Crystal record: Cs2RbTlF4 (P2/m)

The starting structure is a calculated one from the Alexandria database (agm004776570).

How was it computed?
HSE06: hybrid DFT (our DFT code), gave the structure
r2SCAN: meta-GGA DFT (our DFT code), relaxed for itself
PET-MAD-S 1.6+D3(BJ): machine-learned potential, relaxed for itself
SCAN: meta-GGA DFT (VASP), at the HSE06 geometry

Computing times, on virtual CPUs of a shared AMD EPYC server
Method | k-points | One run
HSE06 (our DFT code) | 4×7×4 | 76 s on 2 CPUs
r2SCAN (our DFT code) | 4×7×4 | 54 s on 1 CPU
SCAN (VASP) | 4×7×4 | not given
HSE12s (our DFT code) | 2×4×2 | 50 s on 1 CPU
HSE06+BSE (VASP) | 3×5×3 | not given
PET-MAD-S 1.6+D3(BJ) | n/a | under 1 s on 1 CPU
One run is the wall time to compute the 8-atom cell from scratch, at fixed geometry with those k-points, plus any analysis of its bands, orbitals and charges, which differs between methods. Semilocal runs correct the energies, forces and stresses of HSE12s (our DFT code) for a coarse k-mesh, and a single run's time leaves them out. The time of a method with +BSE in its name includes its semilocal bands and screening, but not the run whose gap it borrows.

Spin-orbit coupling is left out of the properties listed below, though the crystal holds Tl.

Where are the atoms?
The crystal is monoclinic (P2/m). Its primitive cell in POSCAR format:
Cs2RbTlF4
1.0
7.1803 0 0.0027
0 4.1485 0
-2.3846 0 6.7875
F Rb Cs Tl
4 1 2 1
Direct
0.2454 0 0.7338
0.7546 0 0.2662
0.2548 0.5 0.2656
0.7452 0.5 0.7344
0 0.5 0.5
0 0 0
0.5 0.5 0
0.5 0 0.5

Cs has 6 F at 3.00 Å; Rb has 6 F at 2.87 to 2.88 Å; Tl has 6 F at 2.86 to 2.88 Å.

What is known of its stability?
At 0 K, HSE06 finds it unstable, with imaginary vibration at the zone centre (down to 37i cm⁻¹), though vdW-DF2 in the program VASP finds no imaginary vibration at the zone centre.

What does the calculation predict?
Band gap (eV): HSE06 gives 5.38, r2SCAN gives 4.49, SCAN gives 4.50
Formation energy (eV/atom): HSE06 gives −2.448, r2SCAN gives −2.597, PET-MAD-S 1.6+D3(BJ) gives −2.657
Volume per atom (Å³): HSE06 gives 25.28, r2SCAN gives 24.43, PET-MAD-S 1.6+D3(BJ) gives 24.02
Bulk modulus (GPa): PET-MAD-S 1.6+D3(BJ) gives 30
Harmonic-mean electron mass (m_e): r2SCAN gives 0.625
Shear modulus (GPa): PET-MAD-S 1.6+D3(BJ) gives 12

In HSE06 the gap is indirect. Excitons were added by the Bethe-Salpeter equation (HSE06+BSE, in VASP), on PBEsol bands moved rigidly to the gap of HSE06. In tests, such excitons' binding energies lay up to 35% above those of published calculations. The ions are held still. In a polar crystal their screening weakens the real binding, at times severalfold if it is well under 1 eV. The equation's k-mesh and limited bands can put its refractive index 5% off, or 10% near the absorption edge. HSE06's gap is often 1 to 3 eV too narrow in a wide-gap crystal, and about 1 eV in a thin film, which puts the excitons too low by as much, and an index up to 15% too high. In HSE06+BSE, the lowest direct exciton's binding energy is 1.38 eV, the lowest bright exciton's energy is 4.19 eV and the mean refractive index at 589 nm is 1.79. The binding energy counts from the smallest direct gap, and that exciton is bright.